Relaxed structures: Sc3BiS6

In Sc3BiS6, a fraction x of the S atoms was replaced by Se. Every composition used one cell of 20 atoms with 12 of these sites, and the atoms and the lattice relaxed.

Sc3BiS6 (P21/m), relaxed in PBEsol (VASP):
{"group": "P2_1/m", "cell": {"a": 10.591, "b": 3.762, "c": 10.8, "beta": 109.59}, "sites": [["Bi", "2e", 0.0401, 0.75, 0.1931], ["S", "2e", 0.0825, 0.25, 0.4157], ["S", "2e", 0.1249, 0.75, 0.9713], ["S", "2e", 0.2027, 0.25, 0.753], ["S", "2e", 0.2763, 0.25, 0.228], ["S", "2e", 0.3902, 0.75, 0.5561], ["S", "2e", 0.4828, 0.75, 0.1161], ["Sc", "2e", 0.1599, 0.75, 0.5863], ["Sc", "2e", 0.3296, 0.25, 0.0032], ["Sc", "2e", 0.4429, 0.75, 0.3374]]}

Sc3BiSeS5 (P21/m), relaxed in PBEsol (VASP):
{"group": "P2_1/m", "cell": {"a": 10.677, "b": 3.795, "c": 10.861, "beta": 109.33}, "sites": [["Bi", "2e", 0.0342, 0.75, 0.1908], ["S", "2e", 0.081, 0.25, 0.4161], ["S", "2e", 0.1261, 0.75, 0.971], ["S", "2e", 0.2044, 0.25, 0.7501], ["S", "2e", 0.3878, 0.75, 0.5532], ["S", "2e", 0.4808, 0.75, 0.1144], ["Sc", "2e", 0.1577, 0.75, 0.5838], ["Sc", "2e", 0.3318, 0.25, 0.9975], ["Sc", "2e", 0.4522, 0.75, 0.341], ["Se", "2e", 0.2732, 0.25, 0.2284]]}

Sc3BiSe4S2 (P21/m), relaxed in PBEsol (VASP):
{"group": "P2_1/m", "cell": {"a": 11.019, "b": 3.868, "c": 11.135, "beta": 110.56}, "sites": [["Bi", "2e", 0.0423, 0.75, 0.1982], ["S", "2e", 0.198, 0.25, 0.7565], ["S", "2e", 0.2769, 0.25, 0.2253], ["Sc", "2e", 0.1635, 0.75, 0.5994], ["Sc", "2e", 0.3255, 0.25, 0.0037], ["Sc", "2e", 0.4324, 0.75, 0.3344], ["Se", "2e", 0.0855, 0.25, 0.4182], ["Se", "2e", 0.1235, 0.75, 0.9736], ["Se", "2e", 0.3895, 0.75, 0.5594], ["Se", "2e", 0.4871, 0.75, 0.1195]]}

Sc6Bi2Se11S (Pm), relaxed in PBEsol (VASP):
{"group": "Pm", "cell": {"a": 11.097, "b": 3.915, "c": 11.268, "beta": 109.54}, "sites": [["Bi", "1a", 0.9667, 0, 0.8097], ["Bi", "1b", 0.0302, 0.5, 0.1911], ["S", "1b", 0.4789, 0.5, 0.1132], ["Sc", "1a", 0.3371, 0, 0.0093], ["Sc", "1a", 0.5586, 0, 0.6583], ["Sc", "1a", 0.8446, 0, 0.418], ["Sc", "1b", 0.161, 0.5, 0.5859], ["Sc", "1b", 0.4442, 0.5, 0.33], ["Sc", "1b", 0.6638, 0.5, 0.9985], ["Se", "1a", 0.0848, 0, 0.4146], ["Se", "1a", 0.2059, 0, 0.7562], ["Se", "1a", 0.276, 0, 0.2282], ["Se", "1a", 0.5133, 0, 0.8808], ["Se", "1a", 0.6123, 0, 0.4406], ["Se", "1a", 0.8714, 0, 0.0262], ["Se", "1b", 0.1262, 0.5, 0.976], ["Se", "1b", 0.3895, 0.5, 0.5522], ["Se", "1b", 0.7243, 0.5, 0.7746], ["Se", "1b", 0.7921, 0.5, 0.2481], ["Se", "1b", 0.919, 0.5, 0.5882]]}

Sc3BiSe6 (P21/m), relaxed in PBEsol (VASP):
{"group": "P2_1/m", "cell": {"a": 11.144, "b": 3.918, "c": 11.327, "beta": 109.74}, "sites": [["Bi", "2e", 0.0341, 0.75, 0.192], ["Sc", "2e", 0.158, 0.75, 0.5843], ["Sc", "2e", 0.3304, 0.25, 0.0046], ["Sc", "2e", 0.4407, 0.75, 0.339], ["Se", "2e", 0.0828, 0.25, 0.414], ["Se", "2e", 0.1255, 0.75, 0.9744], ["Se", "2e", 0.2042, 0.25, 0.7536], ["Se", "2e", 0.2741, 0.25, 0.2272], ["Se", "2e", 0.389, 0.75, 0.5572], ["Se", "2e", 0.485, 0.75, 0.1188]]}
